Relaxed structures: NbCrN

One point defect at a time was put into NbCrN: N-on-Cr antisite; N interstitial; B interstitial. The perfect cell has 24 atoms. Its lattice was held, and the atoms relaxed.

A neutral N-on-Cr antisite in NbCrN (P4/nmm), 24-atom cell, relaxed in r2SCAN:
{"group": "I4mm", "cell": {"a": 6.02, "c": 14.703}, "sites": [["Cr", "2a", 0, 0, 0.5452], ["Cr", "4b", 0, 0.5, 0.0472], ["Cr", "8c", 0.234, 0.234, 0.963], ["N", "2a", 0, 0, 0.1894], ["N", "2a", 0, 0, 0.6798], ["N", "2a", 0, 0, 0.9701], ["N", "4b", 0, 0.5, 0.1845], ["N", "8c", 0.2485, 0.2485, 0.323], ["Nb", "2a", 0, 0, 0.3465], ["Nb", "2a", 0, 0, 0.8295], ["Nb", "4b", 0, 0.5, 0.3419], ["Nb", "8c", 0.2464, 0.2464, 0.1621]]}

A neutral N-on-Cr antisite in NbCrN (P4/nmm), 24-atom cell, relaxed in PBEsol:
{"group": "I4mm", "cell": {"a": 5.999, "c": 14.534}, "sites": [["Cr", "2a", 0, 0, 0.5452], ["Cr", "4b", 0, 0.5, 0.0473], ["Cr", "8c", 0.2305, 0.2305, 0.9625], ["N", "2a", 0, 0, 0.1891], ["N", "2a", 0, 0, 0.6778], ["N", "2a", 0, 0, 0.9722], ["N", "4b", 0, 0.5, 0.1836], ["N", "8c", 0.2477, 0.2477, 0.3237], ["Nb", "2a", 0, 0, 0.3467], ["Nb", "2a", 0, 0, 0.8272], ["Nb", "4b", 0, 0.5, 0.3396], ["Nb", "8c", 0.246, 0.246, 0.1641]]}

A neutral N interstitial in NbCrN (P4/nmm), 24-atom cell, relaxed in r2SCAN:
{"group": "Imm2", "cell": {"a": 6.02, "b": 6.02, "c": 14.703}, "sites": [["Cr", "4c", 0.2451, 0, 0.2951], ["Cr", "4c", 0.2453, 0, 0.795], ["Cr", "4d", 0, 0.2465, 0.2064], ["Cr", "4d", 0, 0.2952, 0.7047], ["N", "2a", 0, 0, 0.7075], ["N", "4c", 0.2497, 0, 0.9301], ["N", "4c", 0.2498, 0, 0.434], ["N", "4d", 0, 0.255, 0.068], ["N", "4d", 0, 0.2558, 0.5655], ["Nb", "4c", 0.2435, 0, 0.0853], ["Nb", "4c", 0.2476, 0, 0.5908], ["Nb", "4d", 0, 0.2502, 0.4117], ["Nb", "4d", 0, 0.2519, 0.913]]}

A neutral N interstitial in NbCrN (P4/nmm), 24-atom cell, relaxed in PBEsol:
{"group": "Imm2", "cell": {"a": 5.999, "b": 5.999, "c": 14.534}, "sites": [["Cr", "4c", 0.2436, 0, 0.2954], ["Cr", "4c", 0.2454, 0, 0.7948], ["Cr", "4d", 0, 0.2462, 0.2064], ["Cr", "4d", 0, 0.2955, 0.7042], ["N", "2a", 0, 0, 0.7081], ["N", "4c", 0.2493, 0, 0.4334], ["N", "4c", 0.2498, 0, 0.929], ["N", "4d", 0, 0.2572, 0.0695], ["N", "4d", 0, 0.2573, 0.5662], ["Nb", "4c", 0.2421, 0, 0.0826], ["Nb", "4c", 0.2445, 0, 0.5894], ["Nb", "4d", 0, 0.2502, 0.4134], ["Nb", "4d", 0, 0.2524, 0.9152]]}

A neutral B interstitial in NbCrN (P4/nmm), 24-atom cell, relaxed in r2SCAN:
{"group": "Imm2", "cell": {"a": 6.02, "b": 6.02, "c": 14.703}, "sites": [["B", "2a", 0, 0, 0.4556], ["Cr", "4c", 0.1955, 0.5, 0.9495], ["Cr", "4c", 0.2473, 0, 0.9525], ["Cr", "4d", 0, 0.2405, 0.0403], ["Cr", "4d", 0, 0.2558, 0.5405], ["N", "4c", 0.2436, 0.5, 0.8106], ["N", "4c", 0.2443, 0.5, 0.3135], ["N", "4d", 0, 0.2487, 0.6759], ["N", "4d", 0, 0.251, 0.1782], ["Nb", "4c", 0.2487, 0.5, 0.1563], ["Nb", "4c", 0.25, 0, 0.1579], ["Nb", "4d", 0, 0.2433, 0.8294], ["Nb", "4d", 0, 0.2452, 0.3362]]}

A neutral B interstitial in NbCrN (P4/nmm), 24-atom cell, relaxed in PBEsol:
{"group": "Imm2", "cell": {"a": 5.999, "b": 5.999, "c": 14.534}, "sites": [["B", "2b", 0, 0.5, 0.4557], ["Cr", "4c", 0.1953, 0, 0.9491], ["Cr", "4c", 0.247, 0.5, 0.9523], ["Cr", "4d", 0, 0.2421, 0.5403], ["Cr", "4d", 0, 0.2604, 0.0405], ["N", "4c", 0.2421, 0, 0.8116], ["N", "4c", 0.2425, 0, 0.3146], ["N", "4d", 0, 0.2491, 0.1777], ["N", "4d", 0, 0.2512, 0.6747], ["Nb", "4c", 0.2486, 0, 0.1581], ["Nb", "4c", 0.25, 0, 0.6599], ["Nb", "4d", 0, 0.2565, 0.3348], ["Nb", "4d", 0, 0.2581, 0.8271]]}
